Relaxed structures: InGaP2

Hydrostatic pressure was applied to InGaP2. The atoms and the lattice relaxed at each pressure.

InGaP2 (R3m), at 3 GPa, relaxed in PBEsol (VASP):
{"group": "R3m", "cell": {"a": 3.946, "c": 19.453}, "sites": [["Ga", "3a", 0, 0, 0.5002], ["In", "3a", 0, 0, 0.999], ["P", "3a", 0, 0, 0.3809], ["P", "3a", 0, 0, 0.87]]}

InGaP2 (R3m), at 4.5 GPa, relaxed in PBEsol (VASP):
{"group": "R3m", "cell": {"a": 3.924, "c": 19.355}, "sites": [["Ga", "3a", 0, 0, 0.4997], ["In", "3a", 0, 0, 0.0012], ["P", "3a", 0, 0, 0.1301], ["P", "3a", 0, 0, 0.619]]}
